Relaxed structures: HfZrTi2N4

One point defect at a time was put into HfZrTi2N4: N vacancy (next to 1 Hf, 3 Ti and 2 Zr); N vacancy (next to 2 Hf, 3 Ti and 1 Zr); Ti vacancy (site 1 of 2). The perfect cell has 32 atoms. Its lattice was held, and the atoms relaxed.

HfZrTi2N4 (I-4m2), relaxed in PBE (VASP):
{"group": "I-4m2", "cell": {"a": 4.436, "c": 8.832}, "sites": [["Hf", "2b", 0, 0, 0.5], ["N", "4e", 0, 0, 0.2485], ["N", "4f", 0, 0.5, 0.5055], ["Ti", "2a", 0, 0, 0], ["Ti", "2d", 0, 0.5, 0.75], ["Zr", "2c", 0, 0.5, 0.25]]}

A neutral N vacancy (next to 1 Hf, 3 Ti and 2 Zr) in HfZrTi2N4 (I-4m2), 32-atom cell, relaxed in PBE (VASP):
31
Lattice="4.4358 4.4358 0 -4.4358 4.4358 0 0 -4.4358 8.8322" pbc="T T T"
Hf -2.218 2.218 0.037
N 0 2.217 0.048
Hf 2.218 2.218 0.037
Ti 0 4.436 0.004
N 0 6.654 0.048
N -2.218 2.218 2.219
N 2.218 2.218 2.219
Ti 0 2.314 2.217
Zr -2.226 4.436 2.218
N 0 4.436 2.192
Zr 2.226 4.436 2.218
Ti 0 6.558 2.217
Ti -2.218 2.218 4.355
N 0 2.221 4.377
Ti 2.218 2.218 4.355
Hf 0 4.436 4.43
N 0 6.651 4.377
N -2.216 0 4.48
Hf 0 0 4.459
N 2.216 0 4.48
Zr 0 -2.215 6.622
Ti -2.232 0 6.629
N 0 0 6.629
Ti 2.232 0 6.629
N -2.218 2.218 6.619
Zr 0 2.215 6.622
N 2.218 2.218 6.619
N 0 4.436 6.637
Ti 0 4.436 8.731
N -2.226 0 8.781
N 2.226 0 8.781

A neutral N vacancy (next to 2 Hf, 3 Ti and 1 Zr) in HfZrTi2N4 (I-4m2), 32-atom cell, relaxed in PBE (VASP):
31
Lattice="4.4358 4.4358 0 -4.4358 4.4358 0 0 -4.4358 8.8322" pbc="T T T"
N 0 2.218 0.045
Hf 2.218 2.242 0.005
Ti 0.086 4.436 0.005
Ti 4.35 4.436 0.005
Hf 2.218 6.63 0.005
N 0 6.654 0.045
N -0.001 0 2.199
N -2.218 2.219 2.234
Ti 0 2.218 2.158
N 2.218 2.217 2.234
Zr -2.218 4.436 2.229
N 0.001 4.436 2.199
Zr 2.218 4.436 2.227
Ti 0 6.654 2.158
Hf 0.005 0 4.416
N 2.218 0 4.449
Ti -2.218 2.212 4.423
N 0 2.218 4.373
Ti 2.218 2.224 4.423
Hf -0.005 4.436 4.416
N 0 6.654 4.373
N -2.218 0 4.467
Ti -2.218 0 6.551
N -0.001 0 6.639
Ti 2.218 0 6.623
N -2.218 2.212 6.608
N 2.218 2.224 6.608
N 0.001 4.436 6.639
Zr 0 -2.218 6.66
Zr 0 2.218 6.66
N 2.218 0 8.792

A neutral Ti vacancy (site 1 of 2) in HfZrTi2N4 (I-4m2), 32-atom cell, relaxed in PBE (VASP):
{"group": "I-42m", "cell": {"a": 6.273, "c": 17.664}, "sites": [["Hf", "4c", 0, 0.5, 0], ["Hf", "4e", 0, 0, 0.2528], ["N", "4e", 0, 0, 0.13], ["N", "4e", 0, 0, 0.3774], ["N", "8h", 0, 0.5, 0.1256], ["N", "8i", 0.2397, 0.2397, 0.4972], ["N", "8i", 0.2498, 0.2498, 0.252], ["Ti", "2b", 0, 0, 0.5], ["Ti", "4d", 0, 0.5, 0.25], ["Ti", "8i", 0.2498, 0.2498, 0.378], ["Zr", "8i", 0.2444, 0.2444, 0.1219]]}
